Relaxed structures: CdSn3Cu2O6

Biaxial strain was applied to CdSn3Cu2O6 in the (001) plane. Positive strain is tensile. Indices refer to the conventional cell of the ordered crystal (P4mm). The atoms and the rest of the lattice relaxed, so that the only stress is the imposed one.

CdSn3Cu2O6 (P4mm), -0.75% biaxial strain in the (001) plane, spin-polarized, relaxed in PBE+D3(BJ) (VASP):
{"group": "P4mm", "cell": {"a": 3.856, "c": 11.847}, "sites": [["Cd", "1b", 0.5, 0.5, 0.2347], ["Cu", "1a", 0, 0, 0.0828], ["Cu", "1a", 0, 0, 0.3536], ["O", "2c", 0, 0.5, 0.0538], ["O", "2c", 0, 0.5, 0.3324], ["O", "2c", 0, 0.5, 0.655], ["Sn", "1a", 0, 0, 0.747], ["Sn", "1b", 0.5, 0.5, 0.5497], ["Sn", "1b", 0.5, 0.5, 0.9498]]}

CdSn3Cu2O6 (P4mm), -1.5% biaxial strain in the (001) plane, spin-polarized, relaxed in PBE+D3(BJ) (VASP):
{"group": "P4mm", "cell": {"a": 3.827, "c": 11.966}, "sites": [["Cd", "1b", 0.5, 0.5, 0.2325], ["Cu", "1a", 0, 0, 0.0836], ["Cu", "1a", 0, 0, 0.3536], ["O", "2c", 0, 0.5, 0.0534], ["O", "2c", 0, 0.5, 0.3308], ["O", "2c", 0, 0.5, 0.6563], ["Sn", "1a", 0, 0, 0.7485], ["Sn", "1b", 0.5, 0.5, 0.5515], ["Sn", "1b", 0.5, 0.5, 0.9493]]}

CdSn3Cu2O6 (P4mm), -2.25% biaxial strain in the (001) plane, spin-polarized, relaxed in PBE+D3(BJ) (VASP):
{"group": "P4mm", "cell": {"a": 3.798, "c": 12.088}, "sites": [["Cd", "1b", 0.5, 0.5, 0.2304], ["Cu", "1a", 0, 0, 0.0844], ["Cu", "1a", 0, 0, 0.3537], ["O", "2c", 0, 0.5, 0.0529], ["O", "2c", 0, 0.5, 0.3293], ["O", "2c", 0, 0.5, 0.6575], ["Sn", "1a", 0, 0, 0.7499], ["Sn", "1b", 0.5, 0.5, 0.5534], ["Sn", "1b", 0.5, 0.5, 0.9488]]}

CdSn3Cu2O6 (P4mm), -2.25% biaxial strain in the (001) plane, other dimensions held, spin-polarized, relaxed in PBE+D3(BJ) (VASP):
{"group": "P4mm", "cell": {"a": 3.798, "c": 11.728}, "sites": [["Cd", "1b", 0.5, 0.5, 0.2308], ["Cu", "1a", 0, 0, 0.0858], ["Cu", "1a", 0, 0, 0.3565], ["O", "2c", 0, 0.5, 0.053], ["O", "2c", 0, 0.5, 0.3334], ["O", "2c", 0, 0.5, 0.6557], ["Sn", "1a", 0, 0, 0.7493], ["Sn", "1b", 0.5, 0.5, 0.5476], ["Sn", "1b", 0.5, 0.5, 0.9457]]}
